Relaxed structures: Mg2SSe

In Mg2SSe, every Mg atom was replaced by Be or Hg. Each began in the structure of Mg2SSe, and the atoms and the lattice relaxed within its symmetry.

Be2SSe (I-42d), relaxed in LDA (GPAW):
{"group": "I-42d", "cell": {"a": 4.947, "c": 9.887}, "sites": [["Be", "8d", 0.2316, 0.75, 0.625], ["S", "4b", 0, 0, 0.5], ["Se", "4a", 0, 0, 0]]}

Hg2SSe (I-42d), relaxed in LDA (GPAW):
{"group": "I-42d", "cell": {"a": 5.949, "c": 11.886}, "sites": [["Hg", "8d", 0.235, 0.75, 0.625], ["S", "4b", 0, 0, 0.5], ["Se", "4a", 0, 0, 0]]}
